Relaxed structures: Rb2TeCl6

Films of Rb2TeCl6 with (111) faces were cut to different thicknesses. Each has the bulk's composition, and bare surfaces. The in-plane lattice was held at the bulk's, and all atoms relaxed.

Rb2TeCl6 (Fm-3m), relaxed in r2SCAN (VASP):
{"group": "Fm-3m", "cell": {"a": 10.282}, "sites": [["Cl", "24e", 0, 0, 0.2476], ["Rb", "8c", 0.25, 0.25, 0.25], ["Te", "4a", 0, 0, 0]]}

Rb2TeCl6 (Fm-3m), relaxed in LDA (SIESTA):
{"group": "Fm-3m", "cell": {"a": 9.88}, "sites": [["Cl", "24e", 0, 0, 0.2585], ["Rb", "8c", 0.25, 0.25, 0.25], ["Te", "4a", 0, 0, 0]]}

The (111) surface of Rb2TeCl6 (Fm-3m), 6.1 Å film, relaxed in r2SCAN (VASP):
9
Lattice="7.2707 0 0 -3.6353 6.2966 0 0 0 16.0439" pbc="T T F"
Cl 3.635 0.005 6.562
Cl 1.822 3.146 6.562
Cl 5.448 3.146 6.562
Rb 0 0 6.795
Te 3.635 2.099 8.022
Rb 0 4.198 9.249
Cl 1.822 1.052 9.482
Cl 5.448 1.052 9.482
Cl 3.635 4.192 9.482

The (111) surface of Rb2TeCl6 (Fm-3m), 6.1 Å film, relaxed in LDA (SIESTA):
9
Lattice="6.9862 0 0 -3.4931 6.0502 0 0 0 16.0439" pbc="T T F"
Cl -1.672 3.068 6.564
Cl 1.672 3.068 6.564
Cl 0 5.964 6.564
Rb 0 0 6.821
Te 3.493 2.017 8.022
Rb 0 4.033 9.223
Cl 1.672 0.965 9.48
Cl 5.314 0.965 9.48
Cl 3.493 4.12 9.48

The (111) surface of Rb2TeCl6 (Fm-3m), 12.2 Å film, relaxed in r2SCAN (VASP):
18
Lattice="7.2707 0 0 -3.6353 6.2966 0 0 0 22.1317" pbc="T T F"
Cl -1.81 3.153 6.627
Cl 1.81 3.153 6.627
Cl 0 6.288 6.627
Rb 0 0 6.898
Te 3.635 2.099 8.035
Cl 1.847 1.066 9.557
Cl 5.424 1.066 9.557
Rb 0 4.198 9.607
Cl 3.635 4.164 9.557
Rb 3.635 2.099 12.524
Cl 0 2.133 12.574
Cl -1.788 5.23 12.574
Cl 1.788 5.23 12.574
Te 0 4.198 14.097
Rb 0 0 15.234
Cl 3.635 0.009 15.504
Cl 1.825 3.144 15.504
Cl 5.445 3.144 15.504

The (111) surface of Rb2TeCl6 (Fm-3m), 12.2 Å film, relaxed in LDA (SIESTA):
18
Lattice="6.9862 0 0 -3.4931 6.0502 0 0 0 22.1317" pbc="T T F"
Cl -1.649 3.081 6.768
Cl 1.649 3.081 6.768
Cl 0 5.938 6.768
Rb 0 0 7.062
Te 3.493 2.017 8.163
Cl 1.708 0.986 9.696
Cl 5.279 0.986 9.696
Rb 0 4.033 9.661
Cl 3.493 4.078 9.696
Cl 0 1.972 12.436
Cl -1.785 5.064 12.436
Cl 1.785 5.064 12.436
Rb 3.493 2.017 12.471
Te 0 4.033 13.969
Rb 0 0 15.07
Cl 3.493 0.112 15.364
Cl 1.844 2.969 15.364
Cl 5.142 2.969 15.364

The (111) surface of Rb2TeCl6 (Fm-3m), 18.3 Å film, relaxed in r2SCAN (VASP):
27
Lattice="7.2707 0 0 -3.6353 6.2966 0 0 0 28.2195" pbc="T T F"
Cl -1.809 3.153 6.702
Cl 1.809 3.153 6.702
Cl 0 6.286 6.702
Rb 0 0 6.975
Te 3.635 2.099 8.109
Cl 1.848 1.067 9.632
Cl 5.422 1.067 9.632
Cl 3.635 4.162 9.632
Rb 0 4.198 9.67
Cl 0 2.119 12.639
Rb 3.635 2.099 12.613
Cl -1.801 5.237 12.639
Cl 1.801 5.237 12.639
Te 0 4.198 14.11
Rb 0 0 15.607
Cl -1.801 3.158 15.58
Cl 1.801 3.158 15.58
Cl 0 6.277 15.58
Rb 0 4.198 18.549
Cl 1.787 1.032 18.588
Cl 5.484 1.032 18.588
Cl 3.635 4.233 18.588
Te 0 0 20.11
Rb 3.635 2.099 21.244
Cl 0 2.109 21.517
Cl -1.809 5.242 21.517
Cl 1.809 5.242 21.517

The (111) surface of Rb2TeCl6 (Fm-3m), 18.3 Å film, relaxed in LDA (SIESTA):
27
Lattice="6.9862 0 0 -3.4931 6.0502 0 0 0 28.2195" pbc="T T F"
Cl -1.649 3.081 6.963
Cl 1.649 3.081 6.963
Cl 0 5.937 6.963
Rb 0 0 7.257
Te 3.493 2.017 8.358
Cl 1.708 0.986 9.891
Cl 5.278 0.986 9.891
Rb 0 4.033 9.851
Cl 3.493 4.078 9.891
Cl 0 1.947 12.636
Cl -1.807 5.077 12.636
Cl 1.807 5.077 12.636
Rb 3.493 2.017 12.68
Te 0 4.033 14.11
Rb 0 0 15.54
Cl 3.493 0.07 15.583
Cl 1.807 2.99 15.583
Cl 5.179 2.99 15.583
Cl 1.785 1.03 18.328
Cl 5.201 1.03 18.328
Cl 3.493 3.989 18.328
Rb 0 4.033 18.368
Te 0 0 19.861
Rb 3.493 2.017 20.962
Cl 0 2.13 21.256
Cl -1.649 4.985 21.256
Cl 1.649 4.985 21.256
